Relaxed structures: NiO

One point defect at a time was put into NiO: O vacancy; Ni vacancy; O interstitial. The perfect cell has 28 atoms. Its lattice was held, and the atoms relaxed.

A neutral O vacancy in NiO (R-3m), 28-atom cell, spin-polarized, relaxed in PBE (VASP):
{"group": "R-3", "cell": {"a": 7.857, "c": 14.459}, "sites": [["Ni", "6c", 0, 0, 0.2518], ["Ni", "18f", 0.0458, 0.8229, 0.9193], ["Ni", "18f", 0.0498, 0.8098, 0.4173], ["O", "3b", 0, 0, 0.5], ["O", "18f", 0.05, 0.8157, 0.1643], ["O", "18f", 0.051, 0.8078, 0.6662]]}

A neutral Ni vacancy in NiO (R-3m), 28-atom cell, spin-polarized, relaxed in PBE (VASP):
{"group": "R-3", "cell": {"a": 7.857, "c": 14.459}, "sites": [["Ni", "3b", 0, 0, 0.5], ["Ni", "18f", 0.0499, 0.8161, 0.1629], ["Ni", "18f", 0.0529, 0.8056, 0.6672], ["O", "6c", 0, 0, 0.2493], ["O", "18f", 0.0437, 0.8076, 0.4157], ["O", "18f", 0.0483, 0.7906, 0.909]]}

A neutral O interstitial in NiO (R-3m), 28-atom cell, spin-polarized, relaxed in PBE (VASP):
{"group": "P-1", "cell": {"a": 6.619, "b": 6.619, "c": 6.619, "alpha": 72.82, "beta": 72.82, "gamma": 72.82}, "sites": [["Ni", "2i", 0.0375, 0.392, 0.3174], ["Ni", "2i", 0.1038, 0.1815, 0.9527], ["Ni", "2i", 0.1557, 0.971, 0.6094], ["Ni", "2i", 0.2535, 0.7563, 0.2474], ["Ni", "2i", 0.3206, 0.542, 0.8883], ["Ni", "2i", 0.3774, 0.349, 0.5312], ["Ni", "2i", 0.4555, 0.1204, 0.155], ["O", "1c", 0, 0.5, 0], ["O", "2i", 0.0534, 0.2974, 0.6442], ["O", "2i", 0.137, 0.0812, 0.2625], ["O", "2i", 0.2186, 0.8605, 0.9243], ["O", "2i", 0.2864, 0.6538, 0.5717], ["O", "2i", 0.3532, 0.4468, 0.2013], ["O", "2i", 0.4086, 0.0802, 0.4617], ["O", "2i", 0.4275, 0.2164, 0.8446]]}
